Trigonal IrCo2Ag from first principles

This crystal was built from IrCo2Ni (P3m1; itself made from IrCo3 by substitution) by replacing Ni by Ag.

The geometry is from PBE (GPAW, 650 eV cutoff) under symmetry constraints. Single-point runs followed with r2SCAN (VASP). Values from the machine-learned potential MACE-MPA-0 follow a separate relaxation.

Computing times, on virtual CPUs of a shared server
Method | k-points | One run
PBE (GPAW) | 17×17×5 | 1.8 min on 8 CPUs
r2SCAN (VASP) | 17×17×5 | not given
MACE-MPA-0 | n/a | under 1 s on 1 CPU
One run is the wall time to compute the 4-atom cell from scratch, at fixed geometry with those k-points, plus any analysis of its bands, orbitals and charges, which differs between methods.

The density of states is a broadened average over interpolated bands, and can be 20% or more from the value at the Fermi level itself. The Fermi velocity is from interpolated bands, which at times puts it 10 to 20% too low. Bulk IrCo2Ag was computed with parallel spins. At its relaxed geometry under PBE, one antiparallel start ends about 265 meV per magnetic atom higher, and no other order was tried.

The crystal is trigonal (P3m1). Its primitive cell in extended XYZ format, in Å:
4
Lattice="2.6864 0 0 -1.3432 2.3265 0 0 0 8.7709" pbc="T T T"
Co 0 1.551 0.219
Co 0 0 2.101
Ag 0 0 6.677
Ir 0 1.551 4.159

Property | PBE | MACE-MPA-0 | r2SCAN
Formation energy (eV/atom) | 0.211 | 0.239 | n/a
Spin moment per atom (μB) | 0.92 | n/a | 1.09
Volume per atom (Å³) | 13.70 | 13.73 | n/a
Bulk modulus (GPa) | n/a | 178 | n/a
Density of states at E_F (states/eV per atom) | 0.86 | n/a | 0.72
Mean Fermi velocity (10⁵ m/s) | 3.4 | n/a | 3.7

It has no band gap in PBE, and the states at the Fermi level are mainly Co d and Ir d.

At 0 K, MACE-MPA-0 finds no imaginary vibration in a supercell of 64 atoms. In PBE it is unstable against its elements.